Au3Ag2 (I4/mmm)

The starting structure is a calculated one from the Alexandria database (agm003194872).

We optimised the atoms and lattice with plane-wave r2SCAN in our DFT code, keeping the symmetry. We then ran the hybrid HSE06 (our DFT code) on the result. For comparison we relaxed it with PBEsol (our DFT code) and the machine-learned potential PET-OMat-S.

Computing times, on virtual CPUs of a shared AMD EPYC server
Method | k-points | One run
r2SCAN (our DFT code) | 12×12×12 | 1.7 min on 1 CPU
r2SCAN (VASP) | 12×12×12 | not given
PBEsol (our DFT code) | 12×12×12 | 59 s on 1 CPU
rMS-RPBEl (VASP) | 12×12×12 | not given
r2SCAN+SOC (our DFT code) | 12×12×12 | 1.7 min on 2 CPUs
HSE06 (our DFT code) | 11×11×11 | 66 s on 16 CPUs
PET-OMat-S | n/a | under 1 s on 1 CPU
One run is the wall time to compute the 5-atom cell from scratch, at fixed geometry with those k-points, plus any analysis of its bands, orbitals and charges, which differs between methods.

HSE06 tends to make a metal's bands too wide and its moments too large, so a GGA is often nearer to measurement. The density of states is a broadened average over interpolated bands, and can be 20% or more from the value at the Fermi level itself.

{"space_group": "I4/mmm (No. 139)", "abc_angstrom": [2.91, 2.91, 20.569], "angles": [90, 90, 90], "sites": [["Ag", "4e", 0, 0, 0.4001], ["Au", "2a", 0, 0, 0], ["Au", "4e", 0, 0, 0.1992]]}

At 0 K, PBEsol finds no imaginary vibration at the zone centre.

Property | r2SCAN | HSE06 | PBEsol | PET-OMat-S
Formation energy (eV/atom) | −0.062 | n/a | −0.047 | −0.062
Volume per atom (Å³) | 17.41 | n/a | 16.81 | 17.84
Bulk modulus (GPa) | n/a | n/a | 153 | 114
Density of states at E_F (states/eV per atom) | 0.28 | 0.20 | 0.30 | n/a
Highest phonon at Γ (cm⁻¹) | n/a | n/a | 162 | 145

It has no band gap in r2SCAN. It has none in HSE06 either. With 15×15×15 k-points in place of 12×12×12, r2SCAN gives a density of states at E_F of 0.25 states/eV per atom.

A sample of this composition has been made, with a cell that fits Fm-3m (McKeehan, 1922).